Crystal record: Ca3Sn2O7 (I4/mmm)

Ca3Sn2O7 was built from Ca3Mn2O7 (I4/mmm) by replacing Mn by V, then replacing V by Sn.

We optimised the atoms and lattice with plane-wave r2SCAN in our DFT code, keeping the symmetry. We then ran G0W0@r2SCAN (VASP) on the result. For comparison we relaxed it with PBEsol (our DFT code).

Computing times, on virtual CPUs of a shared AMD EPYC server
Method | k-points | One run
r2SCAN (our DFT code) | 8×8×8 | 63 s on 1 CPU
r2SCAN (VASP) | 8×8×8 | not given
PBEsol (our DFT code) | 8×8×8 | 35 s on 1 CPU
r2SCAN+rVV10 (VASP) | 8×8×8 | not given
OFR2 (VASP) | 8×8×8 | not given
HSE06 (our DFT code) | 8×8×8 | 87 s on 12 CPUs
G0W0@r2SCAN (VASP) | 4×4×4 | not given
G0W0+BSE (VASP) | 6×6×6 | not given
One run is the wall time to compute the 12-atom cell from scratch, at fixed geometry with those k-points, plus any analysis of its bands, orbitals and charges, which differs between methods. The time of a method with +BSE in its name includes its semilocal bands and screening, but not the run whose gap it borrows.

A machine-learned potential finds that this structure, once disturbed, distorts and gains at least 119 meV per atom. The G0W0@r2SCAN gap is rough, as its basis and k-mesh aren't fully converged.

Property | r2SCAN | G0W0@r2SCAN | PBEsol
Band gap (eV) | 3.19 | 4.55 | 2.37
Formation energy (eV/atom) | −2.486 | n/a | −2.317
Volume per atom (Å³) | 13.36 | n/a | 13.34
Harmonic-mean electron mass (m_e) | 0.355 | n/a | 0.342
Harmonic-mean hole mass (m_e) | 1.22 | n/a | 1.18

In r2SCAN the gap is indirect; the valence edge is mainly O p; the conduction edge is mainly Sn s and O s. Excitons were added by the Bethe-Salpeter equation (G0W0+BSE, in VASP), on r2SCAN bands moved rigidly to the gap of G0W0@r2SCAN. The equation's k-mesh and limited bands can put its refractive index 5% off, or 10% near the absorption edge. Too narrow a borrowed gap puts the excitons too low by as much, and an index too high. In G0W0+BSE, the mean refractive index at 589 nm is 1.90.

At 0 K, PBEsol finds it unstable, with imaginary vibration at the zone centre (down to 129i cm⁻¹).

The crystal is tetragonal (I4/mmm). Its primitive cell in extended XYZ format, in Å:
12
Lattice="0 -4.0167 0 -4.0167 0 0 2.0084 -2.0084 -9.9333" pbc="T T T"
O -2.008 -2.008 0
O -2.008 -2.008 -4.044
O 0 -4.017 -5.89
O -2.008 -4.017 -7.958
O 0 -2.008 -1.975
O 0 -2.008 -7.958
O -2.008 -4.017 -1.975
Ca 0 0 0
Ca -2.008 -2.008 -6.223
Ca 0 -4.017 -3.711
Sn -2.008 -2.008 -2.024
Sn 0 -4.017 -7.909